Relaxed structures: In2SbAs

Biaxial strain was applied to In2SbAs in the (001) plane. Positive strain is tensile. The atoms and the rest of the lattice relaxed, so that the only stress is the imposed one.

In2SbAs (P-4m2), +1% biaxial strain in the (001) plane, relaxed in PBE (VASP):
{"group": "P-4m2", "cell": {"a": 4.584, "c": 6.335}, "sites": [["As", "1b", 0.5, 0.5, 0], ["In", "2g", 0, 0.5, 0.2336], ["Sb", "1d", 0, 0, 0.5]]}

In2SbAs (P-4m2), +2% biaxial strain in the (001) plane, relaxed in PBE (VASP):
{"group": "P-4m2", "cell": {"a": 4.63, "c": 6.268}, "sites": [["As", "1b", 0.5, 0.5, 0], ["In", "2g", 0, 0.5, 0.2335], ["Sb", "1d", 0, 0, 0.5]]}

In2SbAs (P-4m2), +3% biaxial strain in the (001) plane, relaxed in PBE (VASP):
{"group": "P-4m2", "cell": {"a": 4.675, "c": 6.198}, "sites": [["As", "1b", 0.5, 0.5, 0], ["In", "2g", 0, 0.5, 0.2334], ["Sb", "1d", 0, 0, 0.5]]}

In2SbAs (P-4m2), +3% biaxial strain in the (001) plane, other dimensions held, relaxed in PBE (VASP):
{"group": "P-4m2", "cell": {"a": 4.675, "c": 6.409}, "sites": [["As", "1b", 0.5, 0.5, 0], ["In", "2g", 0, 0.5, 0.234], ["Sb", "1d", 0, 0, 0.5]]}
